SbB2N3 (P63/m)

SbB2N3 was modelled from AlB2N3 (P63/m; itself made from BN by substitution) by replacing Al by Sb.

Our DFT code relaxed the cell in r2SCAN+rVV10, with our DFT code's soft PAW datasets, plane waves to 500 eV, Gaussian smearing of 0.1 eV. A copy was also relaxed with rVV10 (our DFT code).

Computing times, on virtual CPUs of a shared AMD EPYC server
Method | k-points | One run
r2SCAN+rVV10 (our DFT code) | 8×8×5 | 30 s on 1 CPU
r2SCAN+rVV10 (VASP) | 8×8×5 | not given
rVV10 (our DFT code) | 8×8×5 | 25 s on 1 CPU
r2SCAN+SOC (our DFT code) | 8×8×5 | 54 s on 1 CPU
HSE06 (our DFT code) | 8×8×5 | 31 s on 6 CPUs
One run is the wall time to compute the 12-atom cell from scratch, at fixed geometry with those k-points, plus any analysis of its bands, orbitals and charges, which differs between methods.

A machine-learned potential finds that this structure, once disturbed, distorts and gains at least 396 meV per atom. The density of states is a broadened average over interpolated bands, and can be 20% or more from the value at the Fermi level itself.

data_SbB2N3
_symmetry_space_group_name_H-M 'P63/m'
_symmetry_Int_Tables_number 176
_cell_length_a 4.967
_cell_length_b 4.967
_cell_length_c 6.379
_cell_angle_alpha 90
_cell_angle_beta 90
_cell_angle_gamma 120
loop_
_atom_site_label
_atom_site_fract_x
_atom_site_fract_y
_atom_site_fract_z
B1 0 0 0.25
B2 0.6667 0.3333 0.25
N1 0.333 0.226 0.25
Sb1 0.3333 0.6667 0.25

At 0 K, rVV10 finds it unstable, with imaginary vibration at the zone centre (down to 278i cm⁻¹).

Method | Formation energy (eV/atom) | Volume per atom (Å³) | Density of states within 0.4 eV of E_F (states/eV per atom) | Highest phonon at Γ (cm⁻¹)
r2SCAN+rVV10 | −0.201 | 11.36 | 0.46 | n/a
rVV10 | −0.186 | 11.97 | 0.47 | 1105

It has no band gap in r2SCAN+rVV10. In VASP, r2SCAN+rVV10 gives a formation energy of −0.251 eV/atom.